Relaxed structures: LiAg7

In LiAg7, one Ag atom in 28 (next to 12 Ag) was replaced by Cu or Au. All runs used one cell of 32 atoms, in which the atoms and the lattice relaxed.

Cu substituting for Ag (next to 12 Ag) in LiAg7 (Fm-3m), 1 in 28, relaxed in LDA:
{"group": "Pm-3m", "cell": {"a": 7.928}, "sites": [["Ag", "3c", 0, 0.5, 0.5], ["Ag", "12i", 0, 0.2466, 0.2466], ["Ag", "12j", 0.2491, 0.2491, 0.5], ["Cu", "1a", 0, 0, 0], ["Li", "1b", 0.5, 0.5, 0.5], ["Li", "3d", 0, 0, 0.5]]}

Au substituting for Ag (next to 12 Ag) in LiAg7 (Fm-3m), 1 in 28, relaxed in LDA:
{"group": "Pm-3m", "cell": {"a": 7.962}, "sites": [["Ag", "3c", 0, 0.5, 0.5], ["Ag", "12i", 0, 0.2505, 0.2505], ["Ag", "12j", 0.2501, 0.2501, 0.5], ["Au", "1a", 0, 0, 0], ["Li", "1b", 0.5, 0.5, 0.5], ["Li", "3d", 0, 0, 0.5]]}
